Relaxed structures: AgCu7

Hydrostatic pressure was applied to AgCu7. The atoms and the lattice relaxed at each pressure.

AgCu7 (P-6m2), at 3 GPa, relaxed in r2SCAN (VASP):
{"group": "P-6m2", "cell": {"a": 4.089, "c": 7.289}, "sites": [["Ag", "1a", 0, 0, 0], ["Cu", "1d", "1/3", "2/3", 0.5], ["Cu", "1e", "2/3", "1/3", 0], ["Cu", "1f", "2/3", "1/3", 0.5], ["Cu", "2g", 0, 0, 0.3418], ["Cu", "2h", "1/3", "2/3", 0.1728]]}

AgCu7 (P-6m2), at 3 GPa, relaxed in PBEsol (VASP):
{"group": "P-6m2", "cell": {"a": 4.068, "c": 7.245}, "sites": [["Ag", "1a", 0, 0, 0], ["Cu", "1d", "1/3", "2/3", 0.5], ["Cu", "1e", "2/3", "1/3", 0], ["Cu", "1f", "2/3", "1/3", 0.5], ["Cu", "2g", 0, 0, 0.3411], ["Cu", "2h", "1/3", "2/3", 0.1724]]}

AgCu7 (P-6m2), at 6 GPa, relaxed in r2SCAN (VASP):
{"group": "P-6m2", "cell": {"a": 4.062, "c": 7.234}, "sites": [["Ag", "1a", 0, 0, 0], ["Cu", "1d", "1/3", "2/3", 0.5], ["Cu", "1e", "2/3", "1/3", 0], ["Cu", "1f", "2/3", "1/3", 0.5], ["Cu", "2g", 0, 0, 0.3414], ["Cu", "2h", "1/3", "2/3", 0.1732]]}

AgCu7 (P-6m2), at 6 GPa, relaxed in PBEsol (VASP):
{"group": "P-6m2", "cell": {"a": 4.042, "c": 7.194}, "sites": [["Ag", "1a", 0, 0, 0], ["Cu", "1d", "1/3", "2/3", 0.5], ["Cu", "1e", "2/3", "1/3", 0], ["Cu", "1f", "2/3", "1/3", 0.5], ["Cu", "2g", 0, 0, 0.3408], ["Cu", "2h", "1/3", "2/3", 0.1728]]}

AgCu7 (P-6m2), at 9 GPa, relaxed in r2SCAN (VASP):
{"group": "P-6m2", "cell": {"a": 4.038, "c": 7.186}, "sites": [["Ag", "1a", 0, 0, 0], ["Cu", "1d", "1/3", "2/3", 0.5], ["Cu", "1e", "2/3", "1/3", 0], ["Cu", "1f", "2/3", "1/3", 0.5], ["Cu", "2g", 0, 0, 0.3412], ["Cu", "2h", "1/3", "2/3", 0.1736]]}

AgCu7 (P-6m2), at 9 GPa, relaxed in PBEsol (VASP):
{"group": "P-6m2", "cell": {"a": 4.019, "c": 7.149}, "sites": [["Ag", "1a", 0, 0, 0], ["Cu", "1d", "1/3", "2/3", 0.5], ["Cu", "1e", "2/3", "1/3", 0], ["Cu", "1f", "2/3", "1/3", 0.5], ["Cu", "2g", 0, 0, 0.3406], ["Cu", "2h", "1/3", "2/3", 0.1731]]}

AgCu7 (P-6m2), at 12 GPa, relaxed in r2SCAN (VASP):
{"group": "P-6m2", "cell": {"a": 4.016, "c": 7.143}, "sites": [["Ag", "1a", 0, 0, 0], ["Cu", "1d", "1/3", "2/3", 0.5], ["Cu", "1e", "2/3", "1/3", 0], ["Cu", "1f", "2/3", "1/3", 0.5], ["Cu", "2g", 0, 0, 0.3409], ["Cu", "2h", "1/3", "2/3", 0.1739]]}

AgCu7 (P-6m2), at 12 GPa, relaxed in PBEsol (VASP):
{"group": "P-6m2", "cell": {"a": 3.997, "c": 7.107}, "sites": [["Ag", "1a", 0, 0, 0], ["Cu", "1d", "1/3", "2/3", 0.5], ["Cu", "1e", "2/3", "1/3", 0], ["Cu", "1f", "2/3", "1/3", 0.5], ["Cu", "2g", 0, 0, 0.3404], ["Cu", "2h", "1/3", "2/3", 0.1735]]}
